Relaxed structures: GeSi2O6

Biaxial strain was applied to GeSi2O6 in the (001) plane. Positive strain is tensile. Indices refer to the conventional cell of the ordered crystal (C222). On the hexagonal axes of the simpler crystal in which Si and Ge aren't told apart, (001) is of the type {0001}. The atoms and the rest of the lattice relaxed, so that the only stress is the imposed one.

GeSi2O6 (C222), -0.5% biaxial strain in the (001) plane, relaxed in PBEsol (VASP):
{"group": "C222", "cell": {"a": 5.117, "b": 9.003, "c": 5.704}, "sites": [["Ge", "2b", 0, 0.5, 0], ["O", "4h", 0, 0.2168, 0.5], ["O", "8l", 0.2078, 0.3957, 0.1736], ["Si", "4k", 0.25, 0.25, 0.3358]]}

GeSi2O6 (C222), -1% biaxial strain in the (001) plane, relaxed in PBEsol (VASP):
{"group": "C222", "cell": {"a": 5.092, "b": 8.958, "c": 5.739}, "sites": [["Ge", "2b", 0, 0.5, 0], ["O", "4h", 0, 0.2163, 0.5], ["O", "8l", 0.2085, 0.3961, 0.1739], ["Si", "4k", 0.25, 0.25, 0.3358]]}

GeSi2O6 (C222), -1.5% biaxial strain in the (001) plane, other dimensions held, relaxed in PBEsol (VASP):
{"group": "C222", "cell": {"a": 5.066, "b": 8.913, "c": 5.669}, "sites": [["Ge", "2b", 0, 0.5, 0], ["O", "4h", 0, 0.2157, 0.5], ["O", "8l", 0.2126, 0.3972, 0.1732], ["Si", "4k", 0.25, 0.25, 0.3351]]}
